Crystal record: KSrHfBiO6 (P4/nmm)

KSrHfBiO6 was derived from NaSrHfBiO6 (F-43m) by replacing Na by K, then rearranging the Hf and Bi atoms into a pattern of space group P4/nmm.

The geometry is from PBEsol (VASP, 520 eV cutoff) under symmetry constraints. Values from the machine-learned potential SevenNet-0 follow a separate relaxation.

Computing times, on virtual CPUs of a shared server
Method | k-points | One run
PBEsol (VASP) | 5×5×4 | 3.2 min on 2 CPUs
LAK (VASP) | 5×5×4 | 11 min on 2 CPUs
SevenNet-0 | n/a | under 1 s on 1 CPU
One run is the wall time to compute the 20-atom cell from scratch, at fixed geometry with those k-points, plus any analysis of its bands, orbitals and charges, which differs between methods.

A machine-learned potential finds that this structure, once disturbed, distorts and gains at least 35 meV per atom. The density of states is a broadened average over interpolated bands, and can be 20% or more from the value at the Fermi level itself. The orbitals' densities at the program's own Fermi level add up to more than the PBEsol density of states. Two such values in three are over 10% too low, and some by half.

{"space_group": "P4/nmm (No. 129, origin choice 1)", "abc_angstrom": [5.868, 5.868, 8.236], "angles": [90, 90, 90], "sites": [["O", "4f", 0, 0, 0.2488], ["O", "4d", 0.25, 0.25, 0], ["O", "4e", 0.25, 0.25, 0.5], ["K", "2c", 0.5, 0, 0.2464], ["Sr", "2c", 0, 0.5, 0.2226], ["Hf", "2a", 0, 0, 0], ["Bi", "2b", 0, 0, 0.5]]}

Property | PBEsol | SevenNet-0
Formation energy (eV/atom) | −2.316 | −2.250
Volume per atom (Å³) | 14.18 | 14.82
Density of states within 0.4 eV of E_F (states/eV per atom) | 0.09 | n/a

It has no band gap in PBEsol, and the states at the Fermi level are mainly O p.

At 0 K, SevenNet-0 finds it unstable, with imaginary vibration at the zone centre (down to 169i cm⁻¹). In PBEsol another ordering, of space group F-43m, lies 31 meV/atom lower.